Crystal record: Bi5SbTe4S5 (Cm)

Bi5SbTe4S5 was built from Bi5SbTe9 (Cm; itself made from Bi2Te3 by substitution) by replacing 55.6% of the Te by S in an ordered pattern.

Method
r2SCAN+D3(BJ): meta-GGA DFT (VASP), gave the structure
PBE0: hybrid DFT (VASP), at the r2SCAN+D3(BJ) geometry

Computing times, on virtual CPUs of a shared Intel Xeon server
Method | k-points | One run
r2SCAN+D3(BJ) (VASP) | 5×2×5 | not given
r2SCAN+D3(BJ) (GPAW) | 5×2×5 | 39 min on 8 CPUs
r2SCAN+D4 (VASP) | 5×2×5 | not given
PBE0 (VASP) | 3×1×3 | not given
One run is the wall time to compute the 15-atom cell from scratch, at fixed geometry with those k-points, plus any analysis of its bands, orbitals and charges, which differs between methods.

Spin-orbit coupling is left out of the properties listed below, though the crystal holds Bi, Sb and Te. The formation energy's elemental references include the S8 molecule.

Structure
data_Bi5SbTe4S5
_symmetry_space_group_name_H-M 'Cm'
_symmetry_Int_Tables_number 8
_cell_length_a 21.401
_cell_length_b 4.16
_cell_length_c 10.254
_cell_angle_alpha 90
_cell_angle_beta 100.05
_cell_angle_gamma 90
loop_
_atom_site_label
_atom_site_fract_x
_atom_site_fract_y
_atom_site_fract_z
Sb1 0.1346 0 0.2044
Te1 0.749 0 0.6158
S1 0.9975 0 0.9907
Te2 0.9241 0 0.3658
S2 0.0758 0 0.6708
S3 0.3344 0 0.0045
S4 0.2496 0 0.3156
S5 0.4107 0 0.6789
Te3 0.6651 0 0.9967
Te4 0.5937 0 0.3764
Bi1 0.7961 0 0.1748
Bi2 0.8733 0 0.8212
Bi3 0.1987 0 0.7836
Bi4 0.4652 0 0.1864
Bi5 0.5322 0 0.8145

Properties
Band gap (eV): r2SCAN+D3(BJ) gives 0.54, PBE0 gives 1.26
Formation energy (eV/atom): r2SCAN+D3(BJ) gives −0.331
Volume per atom (Å³): r2SCAN+D3(BJ) gives 29.97
Harmonic-mean electron mass (m_e): r2SCAN+D3(BJ) gives 0.194

In r2SCAN+D3(BJ) the gap is nearly direct.

Stability
At 0 K, the machine-learned potential MACE-MPA-0+D3(BJ) finds no imaginary vibration in a supercell of 60 atoms. Its r2SCAN+D3(BJ) energy of mixing from Bi5SbTe9 and Bi5SbS9 in the Cm structure is +23 meV/atom.